Relaxed structures: PtCo2Si6

One point defect at a time was put into PtCo2Si6: Si vacancy (9-fold site); Co vacancy; Pt interstitial. The perfect cell has 36 atoms. Its lattice was held, and the atoms relaxed.

A neutral Si vacancy (9-fold site) in PtCo2Si6 (Immm), 36-atom cell, relaxed in PBE:
{"group": "Fmm2", "cell": {"a": 7.7, "b": 23.07, "c": 11.298}, "sites": [["Co", "8c", 0, 0.0835, 0.9979], ["Co", "8c", 0, 0.0851, 0.4982], ["Co", "16e", 0.2487, 0.1655, 0.7521], ["Pt", "8c", 0, 0.2492, 0.0022], ["Pt", "8d", 0.2486, 0, 0.2456], ["Si", "4a", 0, 0, 0.3855], ["Si", "4a", 0, 0, 0.6088], ["Si", "4a", 0, 0, 0.8878], ["Si", "8b", 0.25, 0.25, 0.1405], ["Si", "8b", 0.25, 0.25, 0.3629], ["Si", "8c", 0, 0.1609, 0.1342], ["Si", "8c", 0, 0.1614, 0.8691], ["Si", "8c", 0, 0.1616, 0.6333], ["Si", "8c", 0, 0.1629, 0.3679], ["Si", "16e", 0.2485, 0.0864, 0.3824], ["Si", "16e", 0.2492, 0.0871, 0.6162]]}

A neutral Co vacancy in PtCo2Si6 (Immm), 36-atom cell, relaxed in PBE:
{"group": "Fmm2", "cell": {"a": 7.7, "b": 11.298, "c": 23.07}, "sites": [["Co", "4a", 0, 0, 0.084], ["Co", "4a", 0, 0, 0.4189], ["Co", "4a", 0, 0, 0.9139], ["Co", "8b", 0.25, 0.25, 0.1645], ["Co", "8b", 0.25, 0.25, 0.3344], ["Pt", "4a", 0, 0, 0.2515], ["Pt", "4a", 0, 0, 0.7445], ["Pt", "8b", 0.25, 0.25, 0.0017], ["Si", "8c", 0, 0.1102, 0.5036], ["Si", "8c", 0, 0.1113, 0.9985], ["Si", "8c", 0, 0.1306, 0.8356], ["Si", "8c", 0, 0.1319, 0.1628], ["Si", "8c", 0, 0.132, 0.3391], ["Si", "8c", 0, 0.1347, 0.6606], ["Si", "16e", 0.2431, 0.1122, 0.5874], ["Si", "16e", 0.2491, 0.1187, 0.9128], ["Si", "16e", 0.2492, 0.139, 0.25]]}

A neutral Pt interstitial in PtCo2Si6 (Immm), 36-atom cell, relaxed in PBE:
37
Lattice="3.8501 5.6491 0 -3.8501 5.6491 0 -3.8501 0 11.5352" pbc="T T T"
Si 1.874 4.101 0.061
Si 1.874 7.197 0.061
Co -1.969 2.835 1.906
Co -1.969 8.463 1.906
Si -0.045 1.516 1.958
Si -0.044 4.145 1.986
Si -0.044 7.153 1.986
Si -0.045 9.783 1.958
Si -1.971 1.316 3.661
Si -1.963 4.328 3.684
Co -3.886 5.649 3.699
Si -1.963 6.971 3.684
Si -1.971 9.983 3.661
Co -0.046 5.649 3.778
Si -3.886 4.337 5.55
Si -3.886 6.961 5.55
Pt -1.975 2.797 5.661
Si -0.055 4.394 5.704
Si -0.055 6.905 5.704
Pt -1.975 8.501 5.661
Si -1.878 4.206 7.648
Si -1.878 7.092 7.648
Si -2.083 1.46 7.746
Pt -3.934 5.649 7.655
Co -0.061 5.649 7.709
Si -2.083 9.838 7.746
Si -3.827 1.52 9.513
Si -3.827 9.779 9.513
Co -1.999 2.967 9.579
Si -4.018 4.055 9.577
Co -1.953 5.649 9.583
Si -4.018 7.244 9.577
Co -1.999 8.331 9.579
Si -5.831 4.056 11.499
Pt -3.923 5.649 11.508
Pt -0.013 5.649 11.489
Si -5.831 7.242 11.499
